Computed properties of PtGa4 (Ccce)

PtGa4 was derived from PtSn4 (Ccce) by replacing Sn by Ga.

We optimised the atoms and lattice with plane-wave PBEsol in GPAW, keeping the symmetry. For comparison we relaxed it with r2SCAN (VASP).

Computing times, on virtual CPUs of a shared Intel Xeon server
Method | k-points | One run
PBEsol (GPAW) | 6×6×5 | 2.8 min on 2 CPUs
r2SCAN (VASP) | 6×6×5 | not given
One run is the wall time to compute the 10-atom cell from scratch, at fixed geometry with those k-points, plus any analysis of its bands, orbitals and charges, which differs between methods.

The density of states is a broadened average over interpolated bands, and can be 20% or more from the value at the Fermi level itself. A review of the runs doubts the volume per atom, density of states and formation energy from r2SCAN (VASP), as this method may have relaxed the cell to another structure than the given one.

The crystal is orthorhombic (Ccce). Its primitive cell in fractional coordinates:
a, b, c = 6.413, 6.413, 5.478 Å; α, β, γ = 90°, 90°, 128.23°
Ga 0.9399 0.659 0.1972
Ga 0.0601 0.341 0.1972
Ga 0.159 0.4399 0.6972
Ga 0.841 0.5601 0.6972
Ga 0.4399 0.159 0.3028
Ga 0.5601 0.841 0.3028
Ga 0.341 0.0601 0.8028
Ga 0.659 0.9399 0.8028
Pt 0.5 0.5 0
Pt 0 0 0.5

Property | PBEsol | r2SCAN
Formation energy (eV/atom) | −0.312 | −0.317
Volume per atom (Å³) | 17.70 | 18.25
Density of states at E_F (states/eV per atom) | 0.34 | 0.35

It has no band gap in PBEsol, and the states at the Fermi level are mainly Ga p and Pt d. Local-orbital rev-vdW-DF2 in the program CP2K has no result, as its relaxation didn't settle in 14 steps.

The machine-learned potential PET-MAD-S 1.6 relaxes the crystal into a higher symmetry, or very nearly so.